Crystal record: V4AuSnC2 (P-6m2)

The starting structure is a calculated one from the Open Quantum Materials Database.

We optimised the atoms and lattice with plane-wave r2SCAN in our DFT code, keeping the symmetry. For comparison we relaxed it with the hybrid HSE06 (our DFT code).

Computing times, on virtual CPUs of a shared AMD EPYC server
Method | k-points | One run
r2SCAN (our DFT code) | 16×16×3 | 42 s on 1 CPU
MS-B86bl (VASP) | 16×16×3 | not given
r2SCAN+SOC (our DFT code) | 16×16×3 | 77 s on 2 CPUs
HSE06 (our DFT code) | 13×13×3 | 35 s on 8 CPUs
PBEsol+DMFT (w2dynamics) | 18×18×4 | not given
One run is the wall time to compute the 8-atom cell from scratch, at fixed geometry with those k-points, plus any analysis of its bands, orbitals and charges, which differs between methods. DMFT's k-points and times are for primitive cells, which can have fewer atoms, and one run covers its bands and all the iterations of its loop.

The formation energy's elemental references include diamond-cubic C. The resistivity is only the part that phonons cause in a perfect, ordered crystal, by the Boltzmann equation with harmonic phonons and no thermal expansion. In tests, half of 74 compounds measured 1.1 to 2 times r2SCAN's value, or 1.2 to 2.1 times PBEsol's, in part from their defects. A quarter measured more, carbides often several times as much, and a few about a third less than was computed. Spin-orbit coupling is left out, and can matter with Au: in tests with Ta, W, Re, Ir and Pt, leaving it out put the resistivity 4 to 36% low. With a mean free path under about 3 nm a real metal's resistivity begins to saturate. That is left out, and may be why PBEsol puts titanium's and vanadium's about 25% high. Vanadium's is 60% high in r2SCAN, which makes its coupling too strong. The mean over directions is the inverse of the mean conductivity, and is near a polycrystal's value. HSE06 tends to make a metal's bands too wide and its moments too large, so a GGA is often nearer to measurement.

Formation energy (eV/atom): r2SCAN gives −0.426, HSE06 gives −0.427
Volume per atom (Å³): r2SCAN gives 12.86, HSE06 gives 12.61
Resistivity from phonons at 300 K (mean over directions), in μΩ cm: r2SCAN gives 52.1

It has no band gap in r2SCAN, and the states at the Fermi level are mainly V d. It has none in HSE06 either. Dynamical mean-field theory (PBEsol+DMFT in w2dynamics; U = 4.9 eV and J = 0.64 eV on V d) describes the paramagnet at 600 K. Such results depend on U and J. The paramagnet is a Fermi liquid. It has a mass enhancement of 1.2 and no large unscreened d moment.

At 0 K, r2SCAN finds no imaginary vibration in a supercell of 400 atoms.

The crystal is hexagonal (P-6m2). Its primitive cell in JSON:
{"lattice_angstrom": [[3.0179, 0.0, 0.0], [-1.5089, 2.6135, 0.0], [0.0, 0.0, 13.0411]], "species": ["C", "C", "V", "V", "V", "V", "Sn", "Au"], "fractional": [[0.6667, 0.3333, 0.2463], [0.6667, 0.3333, 0.7537], [0.0, 0.0, 0.327], [0.0, 0.0, 0.673], [0.3333, 0.6667, 0.1683], [0.3333, 0.6667, 0.8317], [0.3333, 0.6667, 0.5], [0.0, 0.0, 0.0]]}